PdTaNbS6 (Cm)

The starting structure is that of Ta2PdS6 (C2/m), with 1/2 of the Ta replaced by Nb in one ordered arrangement.

VASP relaxed the cell in PBE+D3(BJ), with PBE PAW potentials (S, Nb_sv, Pd, Ta_pv), a 450 eV cutoff, Gaussian smearing of 0.1 eV.

Computing times, on virtual CPUs of a shared server
Method | k-points | One run
PBE+D3(BJ) (VASP) | 10×10×10 | 3.3 min on 8 CPUs
One run is the wall time to compute the 9-atom cell from scratch, at fixed geometry with those k-points, plus any analysis of its bands, orbitals and charges, which differs between methods.

The density of states is a broadened average over interpolated bands, and can be 20% or more from the value at the Fermi level itself. The formation energy's elemental references include the S8 molecule. The k-mesh alone can make changes of about 3% in the density of states, so its trend here is hardly resolved.

Property | PBE+D3(BJ)
Formation energy (eV/atom) | −0.943
Volume per atom (Å³) | 18.55
Density of states at E_F (states/eV per atom) | 0.15

It has no band gap in PBE+D3(BJ), and the states at the Fermi level are mainly S p and Nb d.

The crystal is monoclinic (Cm). Its primitive cell in fractional coordinates:
a, b, c = 3.238, 6.009, 9.209 Å; α, β, γ = 77.21°, 100.13°, 105.63°
S 0.6566 0.7724 0.5408
S 0.0075 0.7729 0.2422
S 0.992 0.2262 0.7579
S 0.3429 0.2266 0.4592
S 0.7787 0.682 0.8755
S 0.2219 0.3191 0.1247
Nb 0.6836 0.0764 0.2908
Pd 0.0006 0.0003 0.0008
Ta 0.3161 0.9241 0.7082